Relaxed structures: ScPO4

Biaxial strain was applied to ScPO4 in the (001) plane. Positive strain is tensile. The atoms and the rest of the lattice relaxed, so that the only stress is the imposed one.

ScPO4 (I41/amd), relaxed in LDA (SIESTA):
{"group": "I4_1/amd", "origin": 2, "cell": {"a": 6.487, "c": 5.748}, "sites": [["O", "16h", 0, 0.0672, 0.7036], ["P", "4a", 0, 0.25, 0.875], ["Sc", "4b", 0, 0.25, 0.375]]}

ScPO4 (I41/amd), -1% biaxial strain in the (001) plane, relaxed in PBEsol (VASP):
{"group": "I4_1/amd", "origin": 2, "cell": {"a": 6.519, "c": 5.824}, "sites": [["O", "16h", 0, 0.0679, 0.7059], ["P", "4a", 0, 0.25, 0.875], ["Sc", "4b", 0, 0.25, 0.375]]}

ScPO4 (I41/amd), -1% biaxial strain in the (001) plane, relaxed in LDA (SIESTA):
{"group": "I4_1/amd", "origin": 2, "cell": {"a": 6.422, "c": 5.785}, "sites": [["O", "16h", 0, 0.0661, 0.7044], ["P", "4a", 0, 0.25, 0.875], ["Sc", "4b", 0, 0.25, 0.375]]}

ScPO4 (I41/amd), -0.5% biaxial strain in the (001) plane, relaxed in PBEsol (VASP):
{"group": "I4_1/amd", "origin": 2, "cell": {"a": 6.552, "c": 5.805}, "sites": [["O", "16h", 0, 0.0685, 0.7054], ["P", "4a", 0, 0.25, 0.875], ["Sc", "4b", 0, 0.25, 0.375]]}

ScPO4 (I41/amd), -0.5% biaxial strain in the (001) plane, relaxed in LDA (SIESTA):
{"group": "I4_1/amd", "origin": 2, "cell": {"a": 6.454, "c": 5.766}, "sites": [["O", "16h", 0, 0.0666, 0.704], ["P", "4a", 0, 0.25, 0.875], ["Sc", "4b", 0, 0.25, 0.375]]}

ScPO4 (I41/amd), +0.5% biaxial strain in the (001) plane, relaxed in PBEsol (VASP):
{"group": "I4_1/amd", "origin": 2, "cell": {"a": 6.618, "c": 5.771}, "sites": [["O", "16h", 0, 0.0698, 0.7046], ["P", "4a", 0, 0.25, 0.875], ["Sc", "4b", 0, 0.25, 0.375]]}

ScPO4 (I41/amd), +0.5% biaxial strain in the (001) plane, relaxed in LDA (SIESTA):
{"group": "I4_1/amd", "origin": 2, "cell": {"a": 6.519, "c": 5.731}, "sites": [["O", "16h", 0, 0.0678, 0.7032], ["P", "4a", 0, 0.25, 0.875], ["Sc", "4b", 0, 0.25, 0.375]]}

ScPO4 (I41/amd), +1% biaxial strain in the (001) plane, relaxed in PBEsol (VASP):
{"group": "I4_1/amd", "origin": 2, "cell": {"a": 6.651, "c": 5.755}, "sites": [["O", "16h", 0, 0.0704, 0.7042], ["P", "4a", 0, 0.25, 0.875], ["Sc", "4b", 0, 0.25, 0.375]]}

ScPO4 (I41/amd), +1% biaxial strain in the (001) plane, relaxed in LDA (SIESTA):
{"group": "I4_1/amd", "origin": 2, "cell": {"a": 6.552, "c": 5.715}, "sites": [["O", "16h", 0, 0.0683, 0.7029], ["P", "4a", 0, 0.25, 0.875], ["Sc", "4b", 0, 0.25, 0.375]]}

ScPO4 (I41/amd), +1% biaxial strain in the (001) plane, other dimensions held, relaxed in PBEsol (VASP):
{"group": "I4_1/amd", "origin": 2, "cell": {"a": 6.651, "c": 5.787}, "sites": [["O", "16h", 0, 0.0705, 0.7045], ["P", "4a", 0, 0.25, 0.875], ["Sc", "4b", 0, 0.25, 0.375]]}

ScPO4 (I41/amd), +1% biaxial strain in the (001) plane, other dimensions held, relaxed in LDA (SIESTA):
{"group": "I4_1/amd", "origin": 2, "cell": {"a": 6.552, "c": 5.749}, "sites": [["O", "16h", 0, 0.0684, 0.7032], ["P", "4a", 0, 0.25, 0.875], ["Sc", "4b", 0, 0.25, 0.375]]}
